Computed properties of Mg5ZnGaAl3O12 (Cm)

Mg5ZnGaAl3O12 was derived from Zn6GaAl3O12 (Cm; itself made from Zn3InGaO6 by substitution) by replacing 83.3% of the Zn by Mg in an ordered pattern.

The DFT code relaxed the cell in PBE, with the DFT code's soft PAW datasets, plane waves to 420 eV, Gaussian smearing of 0.02 eV. That geometry also served for r2SCAN+D3(BJ)-ATM. A copy was also relaxed with the machine-learned potential MACE-MPA-0.

Computing times, on virtual CPUs of a shared Intel Xeon (Granite Rapids) server
Method | k-points | One run
PBE | 7×4×7 | 4.7 min on 2 CPUs
r2SCAN+D3(BJ)-ATM | 7×4×7 | 6.7 min on 6 CPUs
MACE-MPA-0 | n/a | under 1 s on 1 CPU
One run is the wall time to compute the 22-atom cell from scratch, at fixed geometry with those k-points, plus any analysis of its bands, orbitals and charges, which differs between methods.

Band gap (eV): PBE gives 2.83, r2SCAN+D3(BJ)-ATM gives 3.43
Formation energy (eV/atom): PBE gives −2.471, MACE-MPA-0 gives −2.620
Volume per atom (Å³): PBE gives 10.97, MACE-MPA-0 gives 11.04
Bulk modulus (GPa): MACE-MPA-0 gives 152

In PBE the gap is direct; the valence edge is mainly O p.

At 0 K, MACE-MPA-0 finds no imaginary vibration in a supercell of 44 atoms.

The crystal is monoclinic (Cm). Its primitive cell in extended XYZ format, in Å:
22
Lattice="0 3.1901 0 5.5126 0 0.0038 -0.9286 -1.5951 -13.7247" pbc="T T T"
O 1.833 0 -10.252
O -0.003 0 -3.599
O 0.001 0 -7.582
O 1.897 0 -5.544
O 1.838 0 -0.997
O -0.012 0 -12.876
O 4.581 1.595 -10.185
O 2.753 1.595 -3.643
O 2.735 1.595 -7.51
O 4.538 1.595 -5.599
O 4.589 1.595 -0.994
O 2.75 1.595 -12.881
Al -0.001 0 -0.081
Al 2.742 1.595 -5.569
Al 2.756 1.595 -0.077
Mg -0.022 0 -10.881
Mg 1.846 0 -2.999
Mg 2.758 1.595 -10.896
Mg 4.582 1.595 -2.985
Mg 4.578 1.595 -8.192
Zn 1.843 0 -8.272
Ga 0.013 0 -5.592